Computed properties of Mg2CdAuZn4 (Pm)

Mg2CdAuZn4 was derived from CaAuZn2 (Cmcm) by replacing 50% of the Au by Cd in an ordered pattern, then replacing Ca by Mg.

VASP relaxed the cell in r2SCAN, with PBE PAW potentials (Mg, Zn, Cd, Au), a 520 eV cutoff, Gaussian smearing of 0.1 eV. A copy was also relaxed with the machine-learned potential PET-MAD-S 1.6.

Computing times, on virtual CPUs of a shared Intel Xeon server
Method | k-points | One run
r2SCAN (VASP) | 9×6×8 | not given
r2SCAN (GPAW) | 9×6×8 | 7.6 min on 8 CPUs
rMS-RPBEl (VASP) | 9×6×8 | not given
PET-MAD-S 1.6 | n/a | under 1 s on 1 CPU
One run is the wall time to compute the 8-atom cell from scratch, at fixed geometry with those k-points, plus any analysis of its bands, orbitals and charges, which differs between methods.

A machine-learned potential finds that this structure, once disturbed, distorts and gains at least 30 meV per atom. The relaxed crystal lies within 0.1 Å of the higher symmetry Amm2. In a test of crystals so near a higher symmetry, about one in twenty had stopped over 1 meV per atom short of its minimum. The density of states is a broadened average over interpolated bands, and can be 20% or more from the value at the Fermi level itself.

The crystal is monoclinic (Pm). Its primitive cell in fractional coordinates:
a, b, c = 4.285, 6.966, 5.281 Å; α, β, γ = 90°, 114.16°, 90°
Mg 0.0765 0.25 0.1559
Mg 0.9225 0.75 0.8432
Zn 0.3793 0.0541 0.7563
Zn 0.6214 0.9364 0.2446
Zn 0.6214 0.5636 0.2446
Zn 0.3793 0.4459 0.7563
Cd 0.7846 0.25 0.5696
Au 0.215 0.75 0.4295

Formation energy (eV/atom): r2SCAN gives −0.102, PET-MAD-S 1.6 gives −0.138
Volume per atom (Å³): r2SCAN gives 17.98, PET-MAD-S 1.6 gives 17.87
Bulk modulus (GPa): PET-MAD-S 1.6 gives 74
Density of states at E_F (states/eV per atom): r2SCAN gives 0.37

It has no band gap in r2SCAN.

At 0 K, PET-MAD-S 1.6 finds it unstable, with imaginary vibration in a supercell of 64 atoms (down to 36i cm⁻¹).